Relaxed structures: GaAl3PSb3

In GaAl3PSb3, every Sb atom was replaced by As or Bi. Each began in the structure of GaAl3PSb3, and the atoms and the lattice relaxed within its symmetry.

GaAl3PSb3 (Cm), relaxed in r2SCAN (our DFT code):
{"group": "Cm", "cell": {"a": 14.038, "b": 4.235, "c": 7.344, "beta": 100.09}, "sites": [["Al", "2a", 0.0049, 0.5, 0.5004], ["Al", "2a", 0.2576, 0, 0.7742], ["Al", "2a", 0.4839, 0.5, 0.9969], ["Ga", "2a", 0.2533, 0.5, 0.2286], ["P", "2a", 0.3111, 0.5, 0.9362], ["Sb", "2a", 0.0609, 0.5, 0.1787], ["Sb", "2a", 0.0654, 0, 0.6987], ["Sb", "2a", 0.3129, 0, 0.4364]]}

GaAl3PSb3 (Cm), relaxed in rMS-RPBEl (VASP):
{"group": "Cm", "cell": {"a": 14.14, "b": 4.265, "c": 7.402, "beta": 100.14}, "sites": [["Al", "2a", 0.005, 0.5, 0.5015], ["Al", "2a", 0.2583, 0, 0.7738], ["Al", "2a", 0.4837, 0.5, 0.9975], ["Ga", "2a", 0.2526, 0.5, 0.2272], ["P", "2a", 0.3113, 0.5, 0.9354], ["Sb", "2a", 0.0608, 0.5, 0.1795], ["Sb", "2a", 0.0657, 0, 0.7], ["Sb", "2a", 0.3127, 0, 0.4351]]}

GaAl3PSb3 (Cm), relaxed in HSE06 (our DFT code):
{"group": "Cm", "cell": {"a": 14.03, "b": 4.232, "c": 7.339, "beta": 100.08}, "sites": [["Al", "2a", 0.0049, 0.5, 0.5006], ["Al", "2a", 0.2576, 0, 0.7739], ["Al", "2a", 0.4839, 0.5, 0.9968], ["Ga", "2a", 0.2534, 0.5, 0.2288], ["P", "2a", 0.311, 0.5, 0.9358], ["Sb", "2a", 0.0608, 0.5, 0.1787], ["Sb", "2a", 0.0654, 0, 0.6986], ["Sb", "2a", 0.313, 0, 0.4368]]}

GaAl3PSb3 (Cm), relaxed in HSE12s (our DFT code):
{"group": "Cm", "cell": {"a": 14.019, "b": 4.229, "c": 7.333, "beta": 100.08}, "sites": [["Al", "2a", 0.0049, 0.5, 0.5006], ["Al", "2a", 0.2576, 0, 0.774], ["Al", "2a", 0.4839, 0.5, 0.9968], ["Ga", "2a", 0.2534, 0.5, 0.2287], ["P", "2a", 0.3111, 0.5, 0.9359], ["Sb", "2a", 0.0607, 0.5, 0.1787], ["Sb", "2a", 0.0654, 0, 0.6986], ["Sb", "2a", 0.313, 0, 0.4369]]}

GaAl3PSb3 (Cm), relaxed in LDA (SIESTA):
{"group": "Cm", "cell": {"a": 13.938, "b": 4.208, "c": 7.288, "beta": 100.11}, "sites": [["Al", "2a", 0.0051, 0.5, 0.5006], ["Al", "2a", 0.2576, 0, 0.7738], ["Al", "2a", 0.4838, 0.5, 0.9977], ["Ga", "2a", 0.2534, 0.5, 0.2284], ["P", "2a", 0.3108, 0.5, 0.9356], ["Sb", "2a", 0.0613, 0.5, 0.1786], ["Sb", "2a", 0.0652, 0, 0.6993], ["Sb", "2a", 0.3129, 0, 0.4361]]}

GaAl3PAs3 (Cm), relaxed in r2SCAN (our DFT code):
{"group": "Cm", "cell": {"a": 13.188, "b": 3.978, "c": 6.887, "beta": 100.06}, "sites": [["Al", "2a", 0.0046, 0, 0.0011], ["Al", "2a", 0.2478, 0.5, 0.2421], ["Al", "2a", 0.4985, 0, 0.5001], ["As", "2a", 0.1872, 0.5, 0.562], ["As", "2a", 0.4367, 0.5, 0.3097], ["As", "2a", 0.4383, 0, 0.8153], ["Ga", "2a", 0.249, 0, 0.7566], ["P", "2a", 0.1879, 0, 0.0631]]}

GaAl3PAs3 (Cm), relaxed in rMS-RPBEl (VASP):
{"group": "Cm", "cell": {"a": 13.298, "b": 4.014, "c": 6.943, "beta": 100.08}, "sites": [["Al", "2a", 0.005, 0, 0.0013], ["Al", "2a", 0.2472, 0.5, 0.2415], ["Al", "2a", 0.4984, 0, 0.4996], ["As", "2a", 0.1872, 0.5, 0.5623], ["As", "2a", 0.4363, 0.5, 0.3092], ["As", "2a", 0.4386, 0, 0.8154], ["Ga", "2a", 0.2495, 0, 0.7572], ["P", "2a", 0.1878, 0, 0.0634]]}

GaAl3PAs3 (Cm), relaxed in HSE12s (our DFT code):
{"group": "Cm", "cell": {"a": 13.187, "b": 3.977, "c": 6.887, "beta": 100.06}, "sites": [["Al", "2a", 0.0016, 0.5, 0.5001], ["Al", "2a", 0.2524, 0, 0.7581], ["Al", "2a", 0.4951, 0.5, 0.9987], ["As", "2a", 0.0615, 0.5, 0.1845], ["As", "2a", 0.0635, 0, 0.6905], ["As", "2a", 0.3129, 0, 0.4383], ["Ga", "2a", 0.251, 0.5, 0.2433], ["P", "2a", 0.3121, 0.5, 0.9365]]}

GaAl3PAs3 (Cm), relaxed in LDA (SIESTA):
{"group": "Cm", "cell": {"a": 13.132, "b": 3.962, "c": 6.857, "beta": 100.07}, "sites": [["Al", "2a", 0.0049, 0, 0.001], ["Al", "2a", 0.2477, 0.5, 0.2417], ["Al", "2a", 0.4984, 0, 0.5001], ["As", "2a", 0.1872, 0.5, 0.5619], ["As", "2a", 0.4367, 0.5, 0.3094], ["As", "2a", 0.4382, 0, 0.8156], ["Ga", "2a", 0.2489, 0, 0.757], ["P", "2a", 0.188, 0, 0.0632]]}

GaAl3PBi3 (Cm), relaxed in r2SCAN (our DFT code):
{"group": "Cm", "cell": {"a": 14.357, "b": 4.33, "c": 7.531, "beta": 100.06}, "sites": [["Al", "2a", 0.0066, 0.5, 0.5004], ["Al", "2a", 0.259, 0, 0.7804], ["Al", "2a", 0.4795, 0.5, 0.9964], ["Bi", "2a", 0.0605, 0.5, 0.1761], ["Bi", "2a", 0.0658, 0, 0.7022], ["Bi", "2a", 0.3132, 0, 0.4371], ["Ga", "2a", 0.2548, 0.5, 0.2223], ["P", "2a", 0.3106, 0.5, 0.9352]]}

GaAl3PBi3 (Cm), relaxed in PBEsol (our DFT code):
{"group": "Cm", "cell": {"a": 14.318, "b": 4.318, "c": 7.509, "beta": 100.1}, "sites": [["Al", "2a", 0.0068, 0.5, 0.5002], ["Al", "2a", 0.2593, 0, 0.7808], ["Al", "2a", 0.4787, 0.5, 0.9967], ["Bi", "2a", 0.0611, 0.5, 0.1757], ["Bi", "2a", 0.0658, 0, 0.7034], ["Bi", "2a", 0.313, 0, 0.4371], ["Ga", "2a", 0.2553, 0.5, 0.2218], ["P", "2a", 0.3099, 0.5, 0.9344]]}

GaAl3PBi3 (Cm), relaxed in rMS-RPBEl (VASP):
{"group": "Cm", "cell": {"a": 14.455, "b": 4.349, "c": 7.585, "beta": 99.98}, "sites": [["Al", "2a", 0.0064, 0.5, 0.5015], ["Al", "2a", 0.2588, 0, 0.7792], ["Al", "2a", 0.4792, 0.5, 0.9983], ["Bi", "2a", 0.0612, 0.5, 0.1778], ["Bi", "2a", 0.0654, 0, 0.704], ["Bi", "2a", 0.3129, 0, 0.4356], ["Ga", "2a", 0.2553, 0.5, 0.2206], ["P", "2a", 0.3107, 0.5, 0.933]]}

GaAl3PBi3 (Cm), relaxed in HSE06 (our DFT code):
{"group": "Cm", "cell": {"a": 14.338, "b": 4.324, "c": 7.515, "beta": 100.06}, "sites": [["Al", "2a", 0.0066, 0.5, 0.5008], ["Al", "2a", 0.2589, 0, 0.7797], ["Al", "2a", 0.4798, 0.5, 0.9965], ["Bi", "2a", 0.0603, 0.5, 0.1762], ["Bi", "2a", 0.0658, 0, 0.702], ["Bi", "2a", 0.3134, 0, 0.4374], ["Ga", "2a", 0.2547, 0.5, 0.2228], ["P", "2a", 0.3106, 0.5, 0.9347]]}

GaAl3PBi3 (Cm), relaxed in HSE12s (our DFT code):
{"group": "Cm", "cell": {"a": 14.313, "b": 4.324, "c": 7.492, "beta": 100.07}, "sites": [["Al", "2a", 0.0069, 0.5, 0.5015], ["Al", "2a", 0.2586, 0, 0.7792], ["Al", "2a", 0.48, 0.5, 0.9973], ["Bi", "2a", 0.06, 0.5, 0.1762], ["Bi", "2a", 0.0657, 0, 0.7018], ["Bi", "2a", 0.3135, 0, 0.4368], ["Ga", "2a", 0.2545, 0.5, 0.2228], ["P", "2a", 0.3108, 0.5, 0.9345]]}

GaAl3PBi3 (Cm), relaxed in LDA (SIESTA):
{"group": "Cm", "cell": {"a": 14.262, "b": 4.305, "c": 7.475, "beta": 100.08}, "sites": [["Al", "2a", 0.0069, 0.5, 0.5006], ["Al", "2a", 0.259, 0, 0.7801], ["Al", "2a", 0.4792, 0.5, 0.9973], ["Bi", "2a", 0.061, 0.5, 0.1759], ["Bi", "2a", 0.0655, 0, 0.7032], ["Bi", "2a", 0.3132, 0, 0.4367], ["Ga", "2a", 0.255, 0.5, 0.222], ["P", "2a", 0.3101, 0.5, 0.9342]]}

GaAl3PAs3 (Cm), held on the lattice of GaAl3PSb3, relaxed in r2SCAN (our DFT code):
{"group": "Cm", "cell": {"a": 14.038, "b": 4.235, "c": 7.344, "beta": 100.09}, "sites": [["Al", "2a", 0.0016, 0.5, 0.5001], ["Al", "2a", 0.252, 0, 0.758], ["Al", "2a", 0.4954, 0.5, 0.9987], ["As", "2a", 0.0607, 0.5, 0.1845], ["As", "2a", 0.0631, 0, 0.6901], ["As", "2a", 0.3134, 0, 0.4384], ["Ga", "2a", 0.2511, 0.5, 0.2435], ["P", "2a", 0.3127, 0.5, 0.9366]]}

GaAl3PAs3 (Cm), held on the lattice of GaAl3PSb3, relaxed in PBEsol (our DFT code):
{"group": "Cm", "cell": {"a": 13.993, "b": 4.223, "c": 7.317, "beta": 100.11}, "sites": [["Al", "2a", 0.0016, 0.5, 0.5], ["Al", "2a", 0.2522, 0, 0.7584], ["Al", "2a", 0.4951, 0.5, 0.9987], ["As", "2a", 0.061, 0.5, 0.1844], ["As", "2a", 0.0631, 0, 0.6903], ["As", "2a", 0.3133, 0, 0.438], ["Ga", "2a", 0.2512, 0.5, 0.2432], ["P", "2a", 0.3125, 0.5, 0.937]]}

GaAl3PAs3 (Cm), held on the lattice of GaAl3PSb3, relaxed in HSE06 (our DFT code):
{"group": "Cm", "cell": {"a": 14.029, "b": 4.231, "c": 7.34, "beta": 100.08}, "sites": [["Al", "2a", 0.0016, 0.5, 0.5002], ["Al", "2a", 0.2522, 0, 0.7581], ["Al", "2a", 0.4951, 0.5, 0.9985], ["As", "2a", 0.0606, 0.5, 0.1844], ["As", "2a", 0.0632, 0, 0.6902], ["As", "2a", 0.3135, 0, 0.4385], ["Ga", "2a", 0.2512, 0.5, 0.2435], ["P", "2a", 0.3126, 0.5, 0.9365]]}

GaAl3PAs3 (Cm), held on the lattice of GaAl3PSb3, relaxed in HSE12s (our DFT code):
{"group": "Cm", "cell": {"a": 14.018, "b": 4.229, "c": 7.334, "beta": 100.08}, "sites": [["Al", "2a", 0.0016, 0.5, 0.5002], ["Al", "2a", 0.2522, 0, 0.7582], ["Al", "2a", 0.4951, 0.5, 0.9985], ["As", "2a", 0.0607, 0.5, 0.1845], ["As", "2a", 0.0632, 0, 0.6902], ["As", "2a", 0.3134, 0, 0.4385], ["Ga", "2a", 0.2512, 0.5, 0.2435], ["P", "2a", 0.3126, 0.5, 0.9366]]}

GaAl3PAs3 (Cm), held on the lattice of GaAl3PSb3, relaxed in LDA (SIESTA):
{"group": "Cm", "cell": {"a": 13.939, "b": 4.208, "c": 7.288, "beta": 100.11}, "sites": [["Al", "2a", 0.0017, 0.5, 0.5], ["Al", "2a", 0.252, 0, 0.7582], ["Al", "2a", 0.4953, 0.5, 0.9989], ["As", "2a", 0.061, 0.5, 0.1845], ["As", "2a", 0.063, 0, 0.6902], ["As", "2a", 0.3133, 0, 0.4381], ["Ga", "2a", 0.2511, 0.5, 0.2433], ["P", "2a", 0.3126, 0.5, 0.9369]]}
